Relaxed structures: Ba2HfZrO6

One point defect at a time was put into Ba2HfZrO6: Hf vacancy; Zr-on-Hf antisite. The perfect cell has 40 atoms. Its lattice was held, and the atoms relaxed.

A neutral Hf vacancy in Ba2HfZrO6 (Fm-3m), 40-atom cell, relaxed in PBEsol (Quantum ESPRESSO):
{"group": "Pm-3m", "cell": {"a": 8.33}, "sites": [["Ba", "8g", 0.2599, 0.2599, 0.2599], ["Hf", "3d", 0, 0, 0.5], ["O", "6e", 0, 0, 0.2517], ["O", "6f", 0.24, 0.5, 0.5], ["O", "12h", 0, 0.248, 0.5], ["Zr", "1a", 0, 0, 0], ["Zr", "3c", 0, 0.5, 0.5]]}

A neutral Zr-on-Hf antisite in Ba2HfZrO6 (Fm-3m), 40-atom cell, relaxed in PBEsol (Quantum ESPRESSO):
{"group": "Pm-3m", "cell": {"a": 8.33}, "sites": [["Ba", "8g", 0.2498, 0.2498, 0.2498], ["Hf", "3d", 0, 0, 0.5], ["O", "6e", 0, 0, 0.2511], ["O", "6f", 0.2498, 0.5, 0.5], ["O", "12h", 0, 0.2487, 0.5], ["Zr", "1a", 0, 0, 0], ["Zr", "1b", 0.5, 0.5, 0.5], ["Zr", "3c", 0, 0.5, 0.5]]}
